Relaxed structures: Ni4MgPb

In Ni4MgPb at 10 GPa, every Ni atom was replaced by Fe, Co, Cu or Pt. Each began in the structure of Ni4MgPb, and the atoms and the lattice relaxed at 10 GPa within its symmetry.

Fe4MgPb (P-6m2), at 10 GPa, spin-polarized, relaxed in PBEsol (VASP):
{"group": "P-6m2", "cell": {"a": 4.261, "c": 5.062}, "sites": [["Fe", "1a", 0, 0, 0], ["Fe", "1d", "1/3", "2/3", 0.5], ["Fe", "2i", "2/3", "1/3", 0.2416], ["Mg", "1c", "1/3", "2/3", 0], ["Pb", "1b", 0, 0, 0.5]]}

Co4MgPb (P-6m2), at 10 GPa, spin-polarized, relaxed in PBEsol (VASP):
{"group": "P-6m2", "cell": {"a": 4.203, "c": 4.948}, "sites": [["Co", "1a", 0, 0, 0], ["Co", "1d", "1/3", "2/3", 0.5], ["Co", "2i", "2/3", "1/3", 0.235], ["Mg", "1c", "1/3", "2/3", 0], ["Pb", "1b", 0, 0, 0.5]]}

Cu4MgPb (P-6m2), at 10 GPa, relaxed in PBEsol (VASP):
{"group": "P-6m2", "cell": {"a": 4.306, "c": 5.156}, "sites": [["Cu", "1a", 0, 0, 0], ["Cu", "1d", "1/3", "2/3", 0.5], ["Cu", "2i", "2/3", "1/3", 0.2361], ["Mg", "1c", "1/3", "2/3", 0], ["Pb", "1b", 0, 0, 0.5]]}

Pt4MgPb (P-6m2), at 10 GPa, relaxed in PBEsol (VASP):
{"group": "P-6m2", "cell": {"a": 4.458, "c": 5.518}, "sites": [["Mg", "1c", "1/3", "2/3", 0], ["Pb", "1b", 0, 0, 0.5], ["Pt", "1a", 0, 0, 0], ["Pt", "1d", "1/3", "2/3", 0.5], ["Pt", "2i", "2/3", "1/3", 0.2418]]}
